Relaxed structures: InGaN2

A uniaxial stress strained InGaN2 along [001]. Positive strain is tensile. Indices refer to the conventional cell of the ordered crystal (Cm). The atoms and the rest of the lattice relaxed, so that the only stress is the imposed one.

InGaN2 (Cm), -1.5% uniaxial strain along [001], relaxed in PBEsol (VASP):
{"group": "Cm", "cell": {"a": 12.322, "b": 3.366, "c": 5.753, "beta": 117.35}, "sites": [["Ga", "2a", 0.2551, 0, 0.5917], ["Ga", "2a", 0.4962, 0.5, 0.6603], ["In", "2a", 0.0047, 0.5, 0.1764], ["In", "2a", 0.2446, 0.5, 0.0751], ["N", "2a", 0.0494, 0.5, 0.8589], ["N", "2a", 0.0743, 0, 0.429], ["N", "2a", 0.3117, 0, 0.9626], ["N", "2a", 0.3138, 0.5, 0.4959]]}

InGaN2 (Cm), -3% uniaxial strain along [001], relaxed in PBEsol (VASP):
{"group": "Cm", "cell": {"a": 12.31, "b": 3.386, "c": 5.665, "beta": 116.91}, "sites": [["Ga", "2a", 0.2555, 0, 0.5909], ["Ga", "2a", 0.496, 0.5, 0.6604], ["In", "2a", 0.0041, 0.5, 0.1777], ["In", "2a", 0.2436, 0.5, 0.073], ["N", "2a", 0.0492, 0.5, 0.8567], ["N", "2a", 0.0753, 0, 0.4278], ["N", "2a", 0.3119, 0, 0.9654], ["N", "2a", 0.3144, 0.5, 0.4981]]}

InGaN2 (Cm), -4.5% uniaxial strain along [001], relaxed in PBEsol (VASP):
{"group": "Cm", "cell": {"a": 12.295, "b": 3.408, "c": 5.578, "beta": 116.47}, "sites": [["Ga", "2a", 0.2558, 0, 0.59], ["Ga", "2a", 0.4958, 0.5, 0.6605], ["In", "2a", 0.0036, 0.5, 0.1793], ["In", "2a", 0.2425, 0.5, 0.0709], ["N", "2a", 0.049, 0.5, 0.8541], ["N", "2a", 0.0763, 0, 0.4262], ["N", "2a", 0.312, 0, 0.9685], ["N", "2a", 0.3151, 0.5, 0.5004]]}

InGaN2 (Cm), -4.5% uniaxial strain along [001], other dimensions held, relaxed in PBEsol (VASP):
{"group": "Cm", "cell": {"a": 12.214, "b": 3.347, "c": 5.578, "beta": 116.73}, "sites": [["Ga", "2a", 0.256, 0, 0.5901], ["Ga", "2a", 0.4955, 0.5, 0.6597], ["In", "2a", 0.0037, 0.5, 0.1789], ["In", "2a", 0.2422, 0.5, 0.0714], ["N", "2a", 0.0486, 0.5, 0.8555], ["N", "2a", 0.0768, 0, 0.4292], ["N", "2a", 0.3123, 0, 0.9668], ["N", "2a", 0.315, 0.5, 0.4984]]}
